Computed properties of NbMo3Se2Te6 (P3m1)

NbMo3Se2Te6 was built from HfMo3Se2Te6 (P3m1; itself made from Mo2SeTe3 by substitution) by replacing Hf by Zr, then replacing Zr by Nb.

r2SCAN+rVV10: meta-GGA DFT (VASP), gave the structure
HSE06: hybrid DFT (VASP), at the r2SCAN+rVV10 geometry
rev-vdW-DF2: plane-wave DFT (Quantum ESPRESSO), relaxed for itself
LDA: plane-wave DFT (VASP), at the r2SCAN+rVV10 geometry

Computing times, on virtual CPUs of a shared AMD EPYC server
Method | k-points | One run
r2SCAN+rVV10 (VASP) | 11×11×1 | not given
rev-vdW-DF2 (Quantum ESPRESSO) | 11×11×1 | 2.3 min on 8 CPUs
LDA (VASP) | 11×11×1 | not given
HSE06 (VASP) | 10×10×1 | not given
One run is the wall time to compute the 12-atom cell from scratch, at fixed geometry with those k-points, plus any analysis of its bands, orbitals and charges, which differs between methods. HSE06 (VASP) takes its exact exchange from every second k-point along each axis.

HSE06 tends to make a metal's bands too wide and its moments too large, so a GGA is often nearer to measurement. The density of states is a broadened average over interpolated bands, and can be 20% or more from the value at the Fermi level itself.

The crystal is trigonal, P3m1 (No. 156), with a = 3.524 Å, c = 27.701 Å. Its sites are Se 1b (1/3, 2/3, 0.0628), 1b (1/3, 2/3, 0.5599); Mo 1b (1/3, 2/3, 0.3770), 1a (0, 0, 0.1195), 1b (1/3, 2/3, 0.8791); Te 1a (0, 0, 0.4422), 1a (0, 0, 0.3119), 1b (1/3, 2/3, 0.1852), 1a (0, 0, 0.9441), 1a (0, 0, 0.8138), 1b (1/3, 2/3, 0.6869); Nb 1a (0, 0, 0.6177).

Property | Method and value
Formation energy (eV/atom) | r2SCAN+rVV10 gives −0.457, rev-vdW-DF2 gives −0.371
Volume per atom (Å³) | r2SCAN+rVV10 gives 24.83, rev-vdW-DF2 gives 24.65
Density of states within 0.4 eV of E_F (states/eV per atom) | r2SCAN+rVV10 gives 0.30, HSE06 gives 0.23, rev-vdW-DF2 gives 0.36, LDA gives 0.36

It has no band gap in r2SCAN+rVV10. It has none in HSE06 either. VdW-DF2 in the program VASP disagrees on the volume per atom, giving 28.43 Å³.